Sr6SiN2S (P4/mmm)

This crystal was modelled from Sr6CN2Te (P4/mmm; itself made from Sr3NSb by substitution) by replacing Te by S, then replacing C by Si.

PBEsol: plane-wave DFT (our DFT code), gave the structure
r2SCAN0: hybrid DFT (our DFT code), at the PBEsol geometry
PET-MAD-S 1.6: machine-learned potential, relaxed for itself
PBE: plane-wave DFT (VASP), at the PBEsol geometry

Computing times, on virtual CPUs of a shared Intel Xeon (Granite Rapids) server
Method | k-points | One run
PBEsol (our DFT code) | 5×5×3 | 13 s on 1 CPU
PBE (VASP) | 5×5×3 | not given
r2SCAN0 (our DFT code) | 3×3×2 | 2.4 min on 2 CPUs
PET-MAD-S 1.6 | n/a | under 1 s on 1 CPU
One run is the wall time to compute the 10-atom cell from scratch, at fixed geometry with those k-points, plus any analysis of its bands, orbitals and charges, which differs between methods.

A machine-learned potential finds that this structure, once disturbed, distorts and gains at least 56 meV per atom. The formation energy's elemental references include the S8 molecule.

The crystal is tetragonal (P4/mmm). Its primitive cell in extended XYZ format, in Å:
10
Lattice="5.0319 0 0 0 5.0319 0 0 0 10.1621" pbc="T T T"
Si 0 0 0
N 2.516 2.516 2.618
N 2.516 2.516 7.544
Sr 2.516 2.516 0
Sr 2.516 0 2.382
Sr 0 2.516 2.382
Sr 2.516 2.516 5.081
Sr 2.516 0 7.78
Sr 0 2.516 7.78
S 0 0 5.081

Property | Method and value
Band gap (eV) | PBEsol gives 0.16, r2SCAN0 gives 1.60, PBE gives 0.26
Formation energy (eV/atom) | PBEsol gives −0.813, PET-MAD-S 1.6 gives −0.949
Volume per atom (Å³) | PBEsol gives 25.73, PET-MAD-S 1.6 gives 26.30
Bulk modulus (GPa) | PBEsol gives 49, PET-MAD-S 1.6 gives 52
Shear modulus (GPa) | PBEsol gives 33, PET-MAD-S 1.6 gives 29
Highest TO phonon at Γ (cm⁻¹) | PBEsol gives 439, PET-MAD-S 1.6 gives 459

The PBEsol gap is so narrow that the bands may be crossed or inverted.

At 0 K, PBEsol finds it unstable, with imaginary vibration at the zone centre (down to 77i cm⁻¹).